Relaxed structures from a DFT study of interstitial W in HfSiO4 (I41/amd)

They can include metastable forms and reference structures, such as a clean host or a free molecule. Learned potentials proposed many of the starting structures, and made any amorphous part.

A periodic cell (Hf16O64Si16W, charge +1, atomic moments summing to 0.9 μB), relaxed in r2SCAN:
97
Lattice="6.5812 -6.5812 5.9708 6.5812 6.5812 5.9708 -6.5812 -6.5812 5.9708" pbc="T T T"
W 1.637 0.132 1.488
O -1.249 -1.742 2.66
O 1.205 -1.616 2.682
Si -0.049 -1.656 3.744
Hf 3.334 1.631 3.707
O 3.334 -0.44 4.135
O 3.303 -2.879 4.167
O 0.031 -2.869 4.809
O -0.049 -0.413 4.792
Hf 0.039 -4.949 5.185
Si 3.292 -1.649 5.23
O -2.026 -4.824 5.503
O 2.062 -4.953 5.636
O 4.462 -4.924 5.604
O 2.052 1.609 5.57
O 4.492 1.636 5.621
O -4.499 -4.997 5.849
O 2.066 -1.639 6.294
O 4.502 -1.641 6.311
Hf 6.467 4.87 6.65
Si -3.076 -4.855 6.693
Si 3.272 -4.946 6.718
Hf -0.007 -1.659 6.718
Hf 6.575 -1.64 6.711
Si 3.255 1.627 6.675
O -0.004 -6.157 7.116
O -0.01 -3.728 7.126
O 6.445 -3.71 7.106
O 6.59 0.408 7.113
O 6.608 2.832 7.099
O 6.091 -6.154 7.231
O -2.817 -6.154 7.688
O 3.279 -6.157 7.802
O -3.169 -3.71 7.813
O 3.285 -3.729 7.794
O 3.264 0.419 7.77
O 3.24 2.839 7.764
Hf 3.273 -8.233 8.197
Si 0.003 -4.946 8.201
Si 6.351 -4.854 8.226
Hf 3.282 -1.66 8.2
Si 6.598 1.626 8.181
Hf -3.19 -8.294 8.27
O -1.156 -8.276 8.627
O 1.242 -8.225 8.624
O 5.348 -1.667 8.636
O 7.781 -1.676 8.609
O -1.227 -1.641 8.609
O 1.21 -1.639 8.625
O 7.774 -4.996 9.07
O 5.366 1.634 9.223
O 1.213 -4.953 9.283
O -1.187 -4.924 9.315
O 7.794 1.626 9.283
O 5.301 -4.823 9.416
Hf 3.326 1.64 9.622
Si 0.043 -8.253 9.713
Hf 3.237 -4.95 9.735
Si 6.574 -1.669 9.702
Si -0.017 -1.649 9.689
Hf 9.866 1.629 9.706
O 3.236 -9.474 10.112
O 3.294 -7.027 10.117
O 3.244 -2.868 10.108
O 9.822 -2.886 10.102
O 3.324 -0.413 10.127
O 9.847 -0.45 10.11
O 0.035 -9.468 10.787
O 0.009 -7.031 10.78
O -0.029 -2.88 10.751
O 6.622 -2.893 10.779
O -0.059 -0.441 10.785
O 6.564 -0.446 10.773
Hf -0.059 -11.531 11.211
Si 3.282 -8.25 11.187
Hf -0.007 -4.953 11.183
Si 3.325 -1.656 11.175
Si 9.813 -1.672 11.177
Hf 6.529 -4.942 11.269
O 2.062 -4.955 11.607
O 4.491 -4.947 11.666
O 2.071 -1.616 12.236
O 2.075 -8.258 12.28
O 4.509 -8.249 12.254
O 4.524 -1.741 12.259
O 11.012 -1.695 12.263
O 8.615 -1.644 12.266
Si 3.259 -4.956 12.709
Hf 6.583 -1.653 12.695
O 6.594 -6.162 13.119
O 6.617 -3.742 13.126
O 3.266 -6.174 13.777
O 3.248 -3.75 13.791
Hf 3.282 -8.22 14.176
Si 6.601 -4.955 14.215
O 7.805 -4.973 15.319
O 5.365 -4.947 15.268

A periodic cell (Hf16O64Si16W, charge +3, atomic moments summing to 0.9 μB), relaxed in r2SCAN:
97
Lattice="6.5812 -6.5812 5.9708 6.5812 6.5812 5.9708 -6.5812 -6.5812 5.9708" pbc="T T T"
W 1.637 0.088 1.488
O -1.228 -1.739 2.638
O 1.244 -1.572 2.689
Si -0.046 -1.648 3.745
Hf 3.411 1.679 3.773
O 3.32 -0.433 4.114
O 3.329 -2.877 4.173
O 0.038 -2.865 4.797
O -0.04 -0.399 4.786
Hf 0.033 -4.948 5.186
Si 3.292 -1.634 5.232
O -2.062 -4.829 5.497
O 2.056 1.622 5.537
O 2.052 -4.951 5.64
O 4.452 -4.942 5.607
O 4.501 1.655 5.627
O -4.557 -5.15 6.016
O 2.065 -1.639 6.293
O 4.507 -1.621 6.305
Hf 6.385 4.8 6.621
Si 3.257 -4.944 6.723
Si -3.048 -4.845 6.723
Hf -0.006 -1.66 6.722
Hf 6.578 -1.623 6.722
Si 3.245 1.635 6.665
O -0.031 -6.154 7.113
O -0.022 -3.728 7.122
O 6.439 -3.713 7.086
O 6.599 0.416 7.108
O 6.619 2.833 7.1
O 6.176 -6.17 7.194
O -2.902 -6.169 7.724
O 3.306 -6.154 7.805
O -3.164 -3.713 7.833
O 3.297 -3.729 7.797
O 3.252 0.428 7.757
O 3.235 2.847 7.753
Hf 3.265 -8.224 8.212
Si 0.018 -4.943 8.195
Si 6.322 -4.846 8.196
Hf 3.282 -1.662 8.196
Si 6.605 1.622 8.182
Hf -3.11 -8.364 8.299
O -1.137 -8.276 8.634
O 1.248 -8.208 8.618
O 5.345 -1.67 8.633
O 7.779 -1.685 8.61
O -1.231 -1.622 8.614
O 1.21 -1.639 8.625
O 7.832 -5.151 8.902
O 5.371 1.638 9.219
O 1.224 -4.951 9.279
O -1.177 -4.942 9.312
O 7.793 1.632 9.288
O 5.337 -4.829 9.422
Hf 3.351 1.642 9.572
Si 0.068 -8.237 9.717
Hf 3.243 -4.949 9.734
Si 6.57 -1.674 9.703
Si -0.016 -1.634 9.687
Hf 9.839 1.616 9.709
O 3.229 -9.49 10.117
O 3.306 -7.03 10.116
O 3.237 -2.865 10.121
O 9.811 -2.875 10.105
O 3.316 -0.399 10.132
O 9.84 -0.441 10.106
O -0.054 -2.877 10.746
O 0.045 -9.457 10.784
O 0.016 -7.022 10.783
O 6.629 -2.908 10.773
O -0.044 -0.434 10.806
O 6.551 -0.45 10.775
Hf -0.136 -11.483 11.145
Si 3.286 -8.255 11.187
Hf 0.02 -4.966 11.18
Si 9.788 -1.656 11.172
Si 3.321 -1.648 11.174
Hf 6.504 -4.94 11.319
O 2.064 -4.949 11.603
O 4.486 -4.943 11.671
O 2.031 -1.572 12.229
O 2.077 -8.266 12.28
O 4.512 -8.251 12.256
O 4.503 -1.739 12.28
O 10.993 -1.696 12.256
O 8.609 -1.627 12.273
Si 3.253 -4.96 12.708
Hf 6.591 -1.644 12.68
O 6.606 -6.153 13.133
O 6.622 -3.734 13.137
O 3.257 -6.166 13.782
O 3.237 -3.749 13.79
Hf 3.28 -8.203 14.166
Si 6.612 -4.946 14.225
O 5.356 -4.928 15.263
O 7.801 -4.96 15.352

A periodic cell (Hf16O64Si16W, charge +3, atomic moments summing to 2.8 μB), relaxed in r2SCAN:
97
Lattice="6.5812 -6.5812 5.9708 6.5812 6.5812 5.9708 -6.5812 -6.5812 5.9708" pbc="T T T"
W 1.637 0.083 1.488
O -1.232 -1.745 2.632
O 1.215 -1.584 2.658
Si -0.049 -1.647 3.743
Hf 3.386 1.678 3.768
O 3.311 -0.447 4.092
O 3.322 -2.885 4.166
O 0.036 -2.865 4.794
O -0.044 -0.4 4.779
Hf 0.033 -4.944 5.191
Si 3.287 -1.634 5.225
O -2.055 -4.817 5.502
O 2.059 -4.956 5.64
O 4.463 -4.954 5.61
O 2.06 1.617 5.55
O 4.499 1.648 5.628
O -4.559 -5.043 5.966
O 2.063 -1.638 6.288
O 4.502 -1.619 6.297
Hf 6.37 4.747 6.625
Si 3.268 -4.946 6.724
Si -3.084 -4.796 6.695
Hf -0.006 -1.658 6.723
Hf 6.575 -1.628 6.716
Si 3.25 1.632 6.675
O -0.035 -6.156 7.111
O -0.017 -3.727 7.123
O 6.417 -3.694 7.079
O 6.595 0.404 7.108
O 6.613 2.811 7.1
O 6.236 -6.14 7.217
O -2.961 -6.141 7.701
O 3.31 -6.157 7.807
O -3.141 -3.695 7.84
O 3.292 -3.728 7.796
O 3.255 0.426 7.767
O 3.241 2.848 7.758
Hf 3.259 -8.226 8.219
Si 0.008 -4.946 8.195
Si 6.358 -4.796 8.224
Hf 3.281 -1.66 8.196
Si 6.6 1.601 8.19
Hf -3.094 -8.417 8.295
O -1.145 -8.277 8.632
O 1.241 -8.208 8.614
O 5.344 -1.668 8.633
O 7.781 -1.682 8.61
O -1.226 -1.62 8.622
O 1.213 -1.638 8.631
O 7.834 -5.043 8.952
O 5.367 1.63 9.225
O -1.188 -4.954 9.309
O 1.216 -4.956 9.278
O 7.796 1.623 9.287
O 5.33 -4.817 9.417
Hf 3.338 1.641 9.592
Si 0.066 -8.241 9.714
Hf 3.243 -4.945 9.729
Si 6.571 -1.668 9.7
Si -0.011 -1.634 9.694
Hf 9.846 1.597 9.717
O 3.229 -9.48 10.115
O 3.304 -7.028 10.114
O 3.239 -2.865 10.124
O 9.816 -2.879 10.114
O 3.319 -0.399 10.139
O 9.842 -0.447 10.111
O 0.04 -9.461 10.775
O 0.014 -7.028 10.779
O -0.047 -2.886 10.753
O 6.628 -2.898 10.775
O -0.035 -0.448 10.827
O 6.553 -0.448 10.776
Hf -0.112 -11.484 11.149
Si 3.286 -8.249 11.19
Hf 0.013 -4.985 11.172
Si 9.791 -1.66 11.176
Si 3.325 -1.647 11.176
Hf 6.517 -4.941 11.299
O 2.061 -4.958 11.604
O 4.489 -4.951 11.665
O 2.076 -8.264 12.28
O 4.513 -8.249 12.257
O 4.507 -1.745 12.287
O 11.001 -1.696 12.258
O 2.061 -1.584 12.261
O 8.615 -1.627 12.276
Si 3.257 -4.98 12.7
Hf 6.597 -1.646 12.674
O 6.602 -6.156 13.122
O 6.616 -3.733 13.131
O 3.261 -6.178 13.782
O 3.243 -3.771 13.789
Hf 3.283 -8.209 14.172
Si 6.607 -4.95 14.214
O 7.797 -4.964 15.338
O 5.357 -4.935 15.261

A periodic cell (Hf16O64Si16W, charge +5, atomic moments summing to 0.9 μB), relaxed in r2SCAN:
97
Lattice="6.5812 -6.5812 5.9708 6.5812 6.5812 5.9708 -6.5812 -6.5812 5.9708" pbc="T T T"
O 1.245 -1.837 2.584
O -1.2 -1.858 2.659
Si 0.114 -1.857 3.701
Hf 3.349 1.534 3.844
O 3.255 -0.489 4.139
O 3.265 -2.902 4.154
O -0.123 -0.304 4.299
O 0.069 -2.849 4.923
Hf 0.016 -4.977 5.244
Si 3.249 -1.696 5.224
O -4.538 -5.108 5.603
O 4.552 -4.864 5.646
O 2.065 1.573 5.647
O 2.092 -5.006 5.67
O -2.077 -4.87 5.678
O 4.5 1.557 5.661
O 4.472 -1.701 6.29
O 2.033 -1.614 6.292
Hf 6.503 -1.613 6.562
Hf 6.645 4.728 6.609
Si -3.326 -5.04 6.664
Si 3.323 -4.875 6.703
Si 3.269 1.559 6.728
Hf 0.038 -1.738 6.822
O 6.776 -3.689 7.016
O -0.026 -6.185 7.103
O 6.549 2.753 7.097
O 6.414 -6.313 7.204
O 0.021 -3.761 7.182
O 6.617 0.348 7.166
O -3.7 -3.706 7.666
O 3.55 -6.171 7.753
O -3.275 -6.13 7.846
O 3.193 -3.73 7.834
O 3.304 0.378 7.814
O 3.261 2.781 7.797
Hf 3.184 -8.409 8.131
Hf -3.261 -8.257 8.203
Si -0.024 -5.002 8.214
Si 7.854 -3.669 8.178
Hf 3.297 -1.643 8.212
Si 6.58 1.578 8.234
O -1.216 -8.257 8.585
O 1.218 -8.184 8.595
W 5.37 -6.376 8.63
O -1.183 -1.682 8.632
O 5.384 -1.666 8.569
O 1.23 -1.643 8.637
O 7.801 -2.046 8.668
O 1.184 -5.066 9.303
O -1.244 -4.941 9.285
O 7.84 -4.74 9.346
O 7.798 1.647 9.306
O 5.368 1.651 9.314
O 5.205 -4.715 9.401
Si -0.013 -8.252 9.652
Si 0.031 -1.666 9.722
Si 6.495 -1.671 9.72
Hf 3.287 1.622 9.698
Hf 9.873 1.644 9.723
Hf 3.129 -4.768 9.838
O 3.567 -6.979 10.027
O 3.227 -9.425 10.102
O 9.939 -2.914 10.051
O 3.249 -2.799 10.143
O 9.88 -0.475 10.095
O 3.364 -0.408 10.104
O 0.006 -9.467 10.711
O -0.069 -7.04 10.744
O 0.056 -2.931 10.749
O 6.639 -0.432 10.72
O 6.492 -2.847 10.827
O -0.012 -0.482 10.818
Hf 0.002 -11.53 11.113
Si 3.341 -8.195 11.169
Hf -0.029 -5.002 11.203
Hf 6.565 -4.849 11.229
Si 9.899 -1.715 11.16
Si 3.309 -1.579 11.209
O 2.044 -4.928 11.648
O 4.482 -4.925 11.654
O 2.1 -8.086 12.229
O 8.664 -1.721 12.24
O 4.547 -8.246 12.28
O 11.095 -1.752 12.271
O 2.088 -1.603 12.269
O 4.516 -1.612 12.279
Si 3.278 -4.92 12.725
Hf 6.566 -1.657 12.68
O 6.56 -6.199 13.002
O 6.601 -3.751 13.099
O 3.262 -6.14 13.799
O 3.294 -3.718 13.792
Si 6.575 -5.008 14.139
Hf 3.421 -8.107 14.163
O 5.366 -5.017 15.233
O 7.789 -5.004 15.226

A periodic cell (Hf16O64Si16W, charge +6), relaxed in r2SCAN:
97
Lattice="6.5812 -6.5812 5.9708 6.5812 6.5812 5.9708 -6.5812 -6.5812 5.9708" pbc="T T T"
O -1.303 -1.695 2.537
O 1.308 -1.774 2.718
Hf 3.379 1.558 3.832
O 3.388 -2.91 4.123
O 3.482 -0.469 4.089
Si 0.71 -1.726 4.187
O -0.104 -0.254 4.336
O -0.197 -2.842 4.872
Si 3.327 -1.675 5.138
Hf 0.004 -4.953 5.239
O -4.534 -5.095 5.607
O 1.719 -1.541 5.577
O 2.086 1.531 5.634
O 2.115 -4.984 5.695
O -2.078 -4.874 5.677
O 4.579 -4.879 5.656
O 4.515 1.556 5.676
O 4.308 -1.71 6.396
Hf 6.491 -1.596 6.564
Hf 6.631 4.733 6.644
Si -3.324 -5.031 6.668
Si 3.361 -4.881 6.719
Si 3.278 1.51 6.734
Hf -0.117 -1.754 6.849
O 6.761 -3.668 7.025
O -0.027 -6.172 7.106
O 6.558 2.774 7.122
O 0.052 -3.751 7.176
O 6.63 0.361 7.177
O 6.509 -6.291 7.258
O 3.679 -6.198 7.766
O -3.264 -6.117 7.846
O 3.241 0.309 7.804
O 3.273 2.735 7.803
O 3.195 -3.744 7.865
Hf 3.186 -8.458 8.118
Hf -3.201 -8.253 8.178
Si -0.005 -4.994 8.217
Si 7.852 -3.667 8.177
Si 6.583 1.596 8.253
Hf 3.366 -1.667 8.361
O -1.169 -8.272 8.552
O 1.24 -8.155 8.62
O 1.243 -1.657 8.553
O 5.415 -1.649 8.595
W 5.455 -6.441 8.667
O 7.812 -2.041 8.675
O -1.188 -1.686 8.67
O 1.201 -5.09 9.307
O -1.221 -4.883 9.286
O 7.843 -4.739 9.347
O 5.351 1.581 9.307
O 7.796 1.692 9.336
O 5.212 -4.777 9.361
Si -0.004 -8.237 9.657
Si 0.08 -1.662 9.717
Si 6.534 -1.657 9.742
Hf 3.291 1.622 9.715
Hf 9.887 1.635 9.725
Hf 3.133 -4.824 9.859
O 9.92 -2.912 10.039
O 3.216 -9.436 10.106
O 3.542 -6.975 10.065
O 9.86 -0.471 10.103
O 3.349 -0.432 10.14
O 3.266 -2.826 10.19
O -0.03 -9.446 10.727
O 6.678 -0.423 10.741
O -0.122 -7.032 10.758
O 0.122 -2.921 10.753
O 6.496 -2.846 10.83
O 0.043 -0.478 10.819
Hf 0.016 -11.522 11.108
Si 3.296 -8.203 11.17
Hf -0.021 -4.982 11.215
Si 9.903 -1.722 11.152
Hf 6.592 -4.83 11.265
Si 3.302 -1.6 11.256
O 2.054 -4.944 11.656
O 4.5 -4.933 11.66
O 2.044 -8.093 12.224
O 11.122 -1.782 12.209
O 8.681 -1.733 12.25
O 4.47 -8.243 12.334
O 2.094 -1.618 12.326
O 4.536 -1.61 12.285
Si 3.291 -4.925 12.731
Hf 6.591 -1.64 12.69
O 6.566 -6.213 13.015
O 6.637 -3.757 13.107
O 2.879 -10.278 13.636
O 3.255 -6.141 13.81
O 3.302 -3.72 13.789
Si 6.588 -5.015 14.149
Hf 3.383 -8.103 14.196
O 5.375 -5.027 15.234
O 7.797 -4.996 15.238

A periodic cell (Hf42O168Si42W, charge +4, atomic moments summing to 1.9 μB), relaxed in r2SCAN:
253
Lattice="-13.1625 0 5.9708 -6.5812 -13.1625 0 3.2906 3.2906 14.927" pbc="T T T"
O -4.517 -8.244 0.334
Si -3.294 -4.912 0.737
O -6.733 -10.217 1.101
O -6.964 -12.643 1.178
O -9.86 -12.727 1.813
O -3.292 -6.128 1.817
O -3.296 -3.696 1.821
Si -6.772 -11.344 2.224
Si -6.588 -4.899 2.247
Hf -3.388 -1.639 2.258
O -5.372 -8.241 2.638
O -1.248 -1.708 2.632
O -7.804 -8.214 2.662
O -5.401 -1.624 2.657
O -11.947 -11.525 3.301
O -7.803 -4.922 3.325
O -5.367 -4.922 3.319
O -7.771 -11.388 3.439
Hf -9.909 -11.5 3.734
Si -6.58 -8.23 3.735
Hf -9.872 -4.956 3.725
Hf -3.299 -4.921 3.739
Si -6.613 -1.646 3.733
O -9.889 -9.453 4.139
O -9.885 -7.018 4.144
O -3.308 -7.004 4.13
O -9.863 -2.861 4.144
O -3.304 -2.844 4.133
O -3.271 -0.416 4.133
O -13.157 -9.475 4.793
O -6.522 -9.481 4.79
O -13.169 -7.053 4.794
O -6.584 -7.022 4.818
O -6.571 -2.861 4.809
O -6.597 -0.429 4.81
O -0.015 -0.356 4.759
Hf -13.133 -11.529 5.198
Si -9.878 -8.239 5.221
Hf -13.167 -5.036 5.181
Hf -6.58 -4.942 5.223
Si -9.742 -1.655 5.192
Si -3.253 -1.635 5.216
Hf -6.669 -11.496 5.368
O -15.224 -11.417 5.527
O -11.1 -11.531 5.63
O -11.102 -4.949 5.639
O -8.661 -4.948 5.635
O -4.506 -4.933 5.631
O -2.076 -4.916 5.623
O -8.691 -11.524 5.674
O -17.738 -11.549 5.904
O -11.095 -8.251 6.299
O -8.653 -8.258 6.29
O -15.248 -8.242 6.287
O -4.527 -8.204 6.307
O -8.593 -1.72 6.326
O -11.003 -1.647 6.317
O -4.466 -1.631 6.292
O -2.028 -1.639 6.279
Si -9.91 -11.533 6.742
Si -16.267 -11.357 6.699
Hf -13.168 -8.277 6.709
Hf -6.587 -8.201 6.731
Si -9.877 -4.99 6.705
Si -3.288 -4.929 6.712
Hf -13.474 -1.945 6.678
Hf -6.49 -1.665 6.704
O -13.188 -10.338 7.123
O -13.172 -6.224 7.113
O -6.59 -6.148 7.128
O -13.16 -3.828 7.139
O -6.565 -3.72 7.127
W -11.634 0.054 7.116
O -6.603 0.406 7.123
O -6.592 -10.305 7.16
O 0.003 0.439 7.154
O -9.708 0.399 7.638
O -16.307 -10.271 7.848
O -9.901 -10.316 7.806
O -9.876 -6.188 7.793
O -3.293 -6.146 7.791
O -9.877 -3.764 7.797
O -3.283 -3.71 7.788
O -3.306 0.413 7.804
Si -13.149 -11.547 8.209
Hf -9.883 -8.258 8.207
Hf -16.453 -8.162 8.206
Hf -3.305 -8.215 8.197
Si -13.166 -5.052 8.226
Si -6.579 -4.935 8.211
Hf -3.243 -1.649 8.22
Hf -9.647 -1.822 8.289
Si -0.003 1.646 8.257
O -11.979 -1.475 8.521
O -11.961 -8.257 8.614
O -14.394 -8.234 8.618
O -7.808 -8.227 8.616
O -5.374 -8.218 8.629
O -7.707 -1.677 8.642
O -5.309 -1.644 8.616
O -1.187 -1.64 8.615
O -18.414 -11.766 8.724
O -14.379 -11.56 9.289
O -11.95 -11.531 9.291
O -14.384 -4.969 9.286
O -11.94 -4.986 9.279
O -7.806 -4.923 9.281
O -5.366 -4.94 9.289
O -1.225 1.642 9.311
O 1.21 1.655 9.332
Si -13.175 -8.242 9.695
Si -6.596 -8.223 9.7
Hf -9.868 -5.006 9.722
Hf -3.29 -4.926 9.69
Si -13.198 -1.594 9.69
Si -6.484 -1.647 9.727
Si 0.024 -1.633 9.702
Hf -3.296 1.635 9.714
Hf -16.366 -11.466 9.752
O -9.851 -0.44 10.036
O -9.888 -9.459 10.112
O -16.494 -9.439 10.125
O -9.89 -7.034 10.108
O -3.274 -7 10.125
O -9.852 -2.865 10.11
O -3.274 -2.855 10.113
O -3.273 -0.427 10.118
O -13.092 -2.831 10.72
O -13.191 -9.458 10.773
O -6.603 -9.434 10.787
O -13.173 -7.017 10.77
O -6.604 -7.006 10.781
O -6.542 -2.861 10.79
O -6.547 -0.422 10.782
O 0.027 -0.418 10.784
Si -16.479 -8.207 11.196
Si -9.908 -8.247 11.188
Si -3.272 -8.222 11.185
Hf -13.163 -4.944 11.185
Hf -6.581 -4.929 11.194
Si -9.862 -1.62 11.183
Si -3.28 -1.64 11.197
Hf -6.564 1.644 11.215
Hf -0.012 1.655 11.213
O -17.7 -11.527 11.51
O -15.275 -11.51 11.594
O -11.088 -4.934 11.589
O -8.663 -4.946 11.596
O -4.51 -4.904 11.598
O -2.07 -4.902 11.593
O -4.519 1.645 11.602
O -2.086 1.656 11.615
O 2.082 1.75 11.697
O -11.088 -1.608 12.238
O -15.258 -8.219 12.262
O -11.123 -8.231 12.261
O -8.695 -8.222 12.269
O -4.515 -8.228 12.261
O -8.649 -1.616 12.254
O -4.5 -1.634 12.275
O -2.068 -1.635 12.278
Si -16.512 -11.511 12.668
Hf -13.189 -8.223 12.671
Hf -6.661 -8.208 12.655
Si -9.878 -4.926 12.679
Si -3.289 -4.868 12.659
Hf -13.135 -1.657 12.694
Hf -6.573 -1.642 12.694
Hf -0.006 -1.647 12.68
Si -3.309 1.66 12.685
O -13.193 -10.299 13.093
O -6.649 -10.28 13.106
O -13.172 -6.144 13.08
O -6.586 -6.145 13.093
O -13.157 -3.712 13.071
O -6.596 -3.711 13.095
O -6.606 0.436 13.095
O -0.057 0.435 13.091
O -16.519 -10.294 13.744
O -3.299 -6.1 13.731
O -9.875 -3.7 13.745
O -9.925 0.441 13.749
O -9.913 -10.287 13.759
O -9.889 -6.14 13.758
O -3.286 -3.682 13.768
O -3.316 0.448 13.767
Hf -3.46 -8.077 14.076
Si -0.138 1.652 14.149
Hf -9.912 -8.214 14.164
Si -13.165 -4.928 14.161
Si -6.592 -4.925 14.174
Hf -9.862 -1.634 14.173
Hf -3.294 -1.604 14.176
Si -6.623 1.651 14.172
O -5.438 -8.197 14.536
O -14.401 -8.228 14.573
O -11.968 -8.226 14.579
O -7.846 -8.219 14.589
O -11.932 -1.643 14.579
O -7.803 -1.633 14.59
O -5.369 -1.635 14.594
O -1.218 -1.631 14.59
O -14.378 -4.923 15.245
O -11.953 -4.922 15.245
O 1.087 1.623 15.233
O -7.803 -4.935 15.256
O -5.371 -4.908 15.251
O -7.834 1.648 15.26
O -5.414 1.651 15.261
O -1.299 1.663 15.268
Si -13.186 -8.227 15.64
Si -6.634 -8.218 15.659
Hf -9.879 -4.926 15.654
Hf -3.31 -4.839 15.667
Si -6.588 -1.641 15.67
Hf -9.89 1.66 15.681
Hf -3.355 1.664 15.659
O -16.43 -9.439 16.087
O -9.886 -9.441 16.069
O -9.874 -7.001 16.067
O -9.87 -2.849 16.073
O -3.292 -2.822 16.093
O -9.882 -0.4 16.103
O -3.305 -0.397 16.093
O -13.187 -9.436 16.744
O -13.177 -7.015 16.734
O -6.566 -7.015 16.748
O -13.154 -2.851 16.749
O -6.585 -2.854 16.756
O -6.597 -0.426 16.754
Si -9.865 -8.221 17.13
Hf -13.17 -4.91 17.136
Hf -6.599 1.628 17.141
Hf -6.592 -4.925 17.155
Si -9.876 -1.639 17.157
O -11.105 -4.962 17.569
O -8.662 -4.949 17.564
O -8.636 1.67 17.627
O -4.545 1.657 17.589
O -11.081 -8.232 18.203
O -11.086 -1.668 18.247
O -8.664 -1.65 18.249
O -15.255 -8.226 18.306
Hf -13.115 -8.208 18.541
Si -9.88 -4.973 18.634
Si -9.837 1.681 18.706
O -13.221 -6.185 19.08
O -13.169 -3.728 19.061
O -6.551 2.911 19.132
O -9.925 0.411 19.743
O -9.722 2.849 19.921
Si -13.18 -4.941 20.138
O -11.939 -1.627 20.564
